Relaxed structures: ZnSe

Biaxial strain was applied to ZnSe in the (001) plane. Positive strain is tensile. The atoms and the rest of the lattice relaxed, so that the only stress is the imposed one.

ZnSe (F-43m), +1.2% biaxial strain in the (001) plane, relaxed in PBEsol (VASP):
{"group": "I-4m2", "cell": {"a": 4.035, "c": 5.557}, "sites": [["Se", "2c", 0, 0.5, 0.25], ["Zn", "2a", 0, 0, 0]]}

ZnSe (F-43m), +1.2% biaxial strain in the (001) plane, relaxed in r2SCAN (GPAW):
{"group": "I-4m2", "cell": {"a": 4.043, "c": 5.57}, "sites": [["Se", "2c", 0, 0.5, 0.25], ["Zn", "2a", 0, 0, 0]]}

ZnSe (F-43m), +1.2% biaxial strain in the (001) plane, relaxed in WC (SIESTA):
{"group": "I-4m2", "cell": {"a": 4.066, "c": 5.592}, "sites": [["Se", "2c", 0, 0.5, 0.25], ["Zn", "2a", 0, 0, 0]]}

ZnSe (F-43m), +2.4% biaxial strain in the (001) plane, relaxed in r2SCAN (GPAW):
{"group": "I-4m2", "cell": {"a": 4.091, "c": 5.488}, "sites": [["Se", "2c", 0, 0.5, 0.25], ["Zn", "2a", 0, 0, 0]]}

ZnSe (F-43m), +2.4% biaxial strain in the (001) plane, relaxed in WC (SIESTA):
{"group": "I-4m2", "cell": {"a": 4.114, "c": 5.502}, "sites": [["Se", "2d", 0, 0.5, 0.75], ["Zn", "2a", 0, 0, 0]]}

ZnSe (F-43m), +3.6% biaxial strain in the (001) plane, relaxed in PBEsol (VASP):
{"group": "I-4m2", "cell": {"a": 4.13, "c": 5.387}, "sites": [["Se", "2c", 0, 0.5, 0.25], ["Zn", "2a", 0, 0, 0]]}

ZnSe (F-43m), +3.6% biaxial strain in the (001) plane, relaxed in r2SCAN (GPAW):
{"group": "I-4m2", "cell": {"a": 4.139, "c": 5.405}, "sites": [["Se", "2c", 0, 0.5, 0.25], ["Zn", "2a", 0, 0, 0]]}

ZnSe (F-43m), +3.6% biaxial strain in the (001) plane, relaxed in WC (SIESTA):
{"group": "I-4m2", "cell": {"a": 4.163, "c": 5.411}, "sites": [["Se", "2c", 0, 0.5, 0.25], ["Zn", "2a", 0, 0, 0]]}

ZnSe (F-43m), +3.6% biaxial strain in the (001) plane, other dimensions held, relaxed in PBEsol (VASP):
{"group": "I-4m2", "cell": {"a": 4.13, "c": 5.638}, "sites": [["Se", "2c", 0, 0.5, 0.25], ["Zn", "2a", 0, 0, 0]]}

ZnSe (F-43m), +3.6% biaxial strain in the (001) plane, other dimensions held, relaxed in r2SCAN (GPAW):
{"group": "I-4m2", "cell": {"a": 4.139, "c": 5.65}, "sites": [["Se", "2c", 0, 0.5, 0.25], ["Zn", "2a", 0, 0, 0]]}

ZnSe (F-43m), +3.6% biaxial strain in the (001) plane, other dimensions held, relaxed in WC (SIESTA):
{"group": "I-4m2", "cell": {"a": 4.163, "c": 5.682}, "sites": [["Se", "2c", 0, 0.5, 0.25], ["Zn", "2a", 0, 0, 0]]}
